Crystal record: CaSr3O8 (R-3)

This crystal was modelled from CaMg3O8 (R-3; itself made from MgO2 by substitution) by replacing Mg by Sr.

How was it computed?
The geometry is from LDA (Quantum ESPRESSO, 40 Ry cutoff) under symmetry constraints. Single-point runs followed with the hybrid HSE06@PBE (GPAW). Values from the machine-learned potential SevenNet-l3i5 follow a separate relaxation.

Computing times, on virtual CPUs of a shared server
Method | k-points | One run
LDA (Quantum ESPRESSO) | 6×6×6 | 2.5 min on 2 CPUs
HSE06@PBE (GPAW) | 3×3×3 | not given
SevenNet-l3i5 | n/a | under 1 s on 1 CPU
One run is the wall time to compute the 12-atom cell from scratch, at fixed geometry with those k-points, plus any analysis of its bands, orbitals and charges, which differs between methods.

A machine-learned potential finds that this structure, once disturbed, distorts and gains at least 37 meV per atom. The HSE06@PBE k-mesh misses a band edge, which was reached by a step of 0.36 eV along the LDA bands.

Where are the atoms?
The crystal is trigonal (R-3). Its primitive cell in POSCAR format:
CaSr3O8
1.0
3.9441 2.2771 3.1791
-3.9441 2.2771 3.1791
0 -4.5543 3.1791
O Sr Ca
8 3 1
Direct
0.5686 0.4399 0.0965
0.4399 0.0965 0.5686
0.9229 0.9229 0.9229
0.0965 0.5686 0.4399
0.9035 0.4314 0.5601
0.0771 0.0771 0.0771
0.5601 0.9035 0.4314
0.4314 0.5601 0.9035
0 0 0.5
0 0.5 0
0.5 0 0
0.5 0.5 0.5

Sr has 6 O at 2.43 to 2.52 Å; Ca has 6 O at 2.30 Å.

What is known of its stability?
At 0 K, SevenNet-l3i5 finds it unstable against strain.

What does the calculation predict?
Property | Method and value
Band gap (eV) | LDA gives 3.04, HSE06@PBE gives 5.31
Formation energy (eV/atom) | LDA gives −2.215, SevenNet-l3i5 gives −1.863
Volume per atom (Å³) | LDA gives 14.28, SevenNet-l3i5 gives 15.48
Harmonic-mean electron mass (m_e) | LDA gives 1.473
Harmonic-mean hole mass (m_e) | LDA gives 1.36

In LDA the gap is direct; the valence edge is mainly O p; the conduction edge is mainly O p and Sr d.